Relaxed structures: InMnI3

In InMnI3, every Mn atom was replaced by Fe, Co or Zn. Each began in the structure of InMnI3, and the atoms and the lattice relaxed within its symmetry.

InMnI3 (C2/m), spin-polarized, relaxed in r2SCAN+rVV10 (VASP):
{"group": "C2/m", "cell": {"a": 13.645, "b": 10.699, "c": 5.4, "beta": 90.59}, "sites": [["I", "4i", 0.1115, 0, 0.2589], ["I", "8j", 0.1292, 0.3007, 0.7381], ["In", "4i", 0.2077, 0.5, 0.1704], ["Mn", "4g", 0, 0.1727, 0]]}

InMnI3 (C2/m), spin-polarized, relaxed in rev-vdW-DF2 (VASP):
{"group": "C2/m", "cell": {"a": 13.611, "b": 10.619, "c": 5.395, "beta": 90.48}, "sites": [["I", "4i", 0.1103, 0, 0.2586], ["I", "8j", 0.1294, 0.2998, 0.7377], ["In", "4i", 0.2101, 0.5, 0.1842], ["Mn", "4g", 0, 0.1736, 0]]}

InFeI3 (C2/m), spin-polarized, relaxed in rev-vdW-DF2 (VASP) (doubtful: the result may have an error that comes from the set-up or the analysis):
{"group": "C2/m", "cell": {"a": 13.248, "b": 9.328, "c": 6.169, "beta": 94.76}, "sites": [["Fe", "4g", 0, 0.1307, 0], ["I", "4i", 0.1182, 0, 0.7407], ["I", "8j", 0.1265, 0.2778, 0.2572], ["In", "4i", 0.1923, 0.5, 0.847]]}

InCoI3 (C2/m), spin-polarized, relaxed in rev-vdW-DF2 (VASP):
{"group": "C2/m", "cell": {"a": 13.026, "b": 10.198, "c": 5.539, "beta": 91.26}, "sites": [["Co", "4g", 0, 0.1605, 0], ["I", "4i", 0.1095, 0, 0.7497], ["I", "8j", 0.1248, 0.2952, 0.2527], ["In", "4i", 0.2024, 0.5, 0.8112]]}

InZnI3 (C2/m), relaxed in rev-vdW-DF2 (VASP):
{"group": "C2/m", "cell": {"a": 13.154, "b": 10.489, "c": 5.549, "beta": 90.14}, "sites": [["I", "4i", 0.1095, 0, 0.7455], ["I", "8j", 0.1278, 0.297, 0.2614], ["In", "4i", 0.2045, 0.5, 0.8253], ["Zn", "4g", 0, 0.1717, 0]]}

InCoI3 (C2/m), held on the lattice of InMnI3, spin-polarized, relaxed in r2SCAN+rVV10 (VASP):
{"group": "C2/m", "cell": {"a": 13.638, "b": 10.705, "c": 5.4, "beta": 90.59}, "sites": [["Co", "4g", 0, 0.1646, 0], ["I", "4i", 0.1077, 0, 0.2466], ["I", "8j", 0.1221, 0.2958, 0.7547], ["In", "4i", 0.2051, 0.5, 0.1736]]}

InCoI3 (C2/m), held on the lattice of InMnI3, spin-polarized, relaxed in rev-vdW-DF2 (VASP):
{"group": "C2/m", "cell": {"a": 13.611, "b": 10.622, "c": 5.395, "beta": 90.49}, "sites": [["Co", "4g", 0, 0.1629, 0], ["I", "4i", 0.1063, 0, 0.2479], ["I", "8j", 0.1222, 0.2942, 0.7562], ["In", "4i", 0.209, 0.5, 0.1869]]}
